Relaxed structures: MoSSe

In MoSSe, one Se atom in 12 (site 1 of 2) was replaced by P, Cl or As. All runs used one cell of 36 atoms, in which the atoms and the lattice relaxed.

P substituting for Se (site 1 of 2) in MoSSe (P-6m2), 1 in 12, relaxed in PBE+D3(BJ) (VASP):
{"group": "P31m", "cell": {"a": 5.566, "c": 24.503}, "sites": [["Mo", "1a", 0, 0, 0.5032], ["Mo", "1a", 0, 0, 0.9983], ["Mo", "2b", "1/3", "2/3", 0.5037], ["Mo", "2b", "1/3", "2/3", 0.9983], ["Mo", "3c", 0, 0.3293, 0.7562], ["Mo", "3c", 0, 0.3333, 0.2411], ["P", "1a", 0, 0, 0.6925], ["S", "1a", 0, 0, 0.1787], ["S", "1a", 0, 0, 0.8195], ["S", "2b", "1/3", "2/3", 0.1787], ["S", "2b", "1/3", "2/3", 0.8181], ["S", "3c", 0, 0.3333, 0.0612], ["S", "3c", 0, 0.3335, 0.9353], ["Se", "1a", 0, 0, 0.311], ["Se", "2b", "1/3", "2/3", 0.311], ["Se", "2b", "1/3", "2/3", 0.6873], ["Se", "3c", 0, 0.3306, 0.5728], ["Se", "3c", 0, 0.3341, 0.4342]]}

Cl substituting for Se (site 1 of 2) in MoSSe (P-6m2), 1 in 12, relaxed in PBE+D3(BJ) (VASP):
{"group": "P31m", "cell": {"a": 5.554, "c": 24.757}, "sites": [["Cl", "1a", 0, 0, 0.6925], ["Mo", "1a", 0, 0, 0.5007], ["Mo", "1a", 0, 0, 0.9997], ["Mo", "2b", "1/3", "2/3", 0.5009], ["Mo", "2b", "1/3", "2/3", 0.9996], ["Mo", "3c", 0, 0.3333, 0.241], ["Mo", "3c", 0, 0.337, 0.7584], ["S", "1a", 0, 0, 0.1791], ["S", "1a", 0, 0, 0.8196], ["S", "2b", "1/3", "2/3", 0.1791], ["S", "2b", "1/3", "2/3", 0.8204], ["S", "3c", 0, 0.3333, 0.9372], ["S", "3c", 0, 0.3334, 0.0621], ["Se", "1a", 0, 0, 0.3103], ["Se", "2b", "1/3", "2/3", 0.3102], ["Se", "2b", "1/3", "2/3", 0.6882], ["Se", "3c", 0, 0.3329, 0.5697], ["Se", "3c", 0, 0.3336, 0.432]]}

As substituting for Se (site 1 of 2) in MoSSe (P-6m2), 1 in 12, spin-polarized, relaxed in PBE+D3(BJ) (VASP):
{"group": "P31m", "cell": {"a": 5.57, "c": 24.569}, "sites": [["As", "1a", 0, 0, 0.6877], ["Mo", "1a", 0, 0, 0.5021], ["Mo", "1a", 0, 0, 0.999], ["Mo", "2b", "1/3", "2/3", 0.5022], ["Mo", "2b", "1/3", "2/3", 0.999], ["Mo", "3c", 0, 0.3325, 0.7583], ["Mo", "3c", 0, 0.3333, 0.2407], ["S", "1a", 0, 0, 0.1785], ["S", "1a", 0, 0, 0.82], ["S", "2b", "1/3", "2/3", 0.1785], ["S", "2b", "1/3", "2/3", 0.8204], ["S", "3c", 0, 0.3333, 0.9362], ["S", "3c", 0, 0.3334, 0.0616], ["Se", "1a", 0, 0, 0.3103], ["Se", "2b", "1/3", "2/3", 0.3103], ["Se", "2b", "1/3", "2/3", 0.689], ["Se", "3c", 0, 0.332, 0.5713], ["Se", "3c", 0, 0.3336, 0.4331]]}
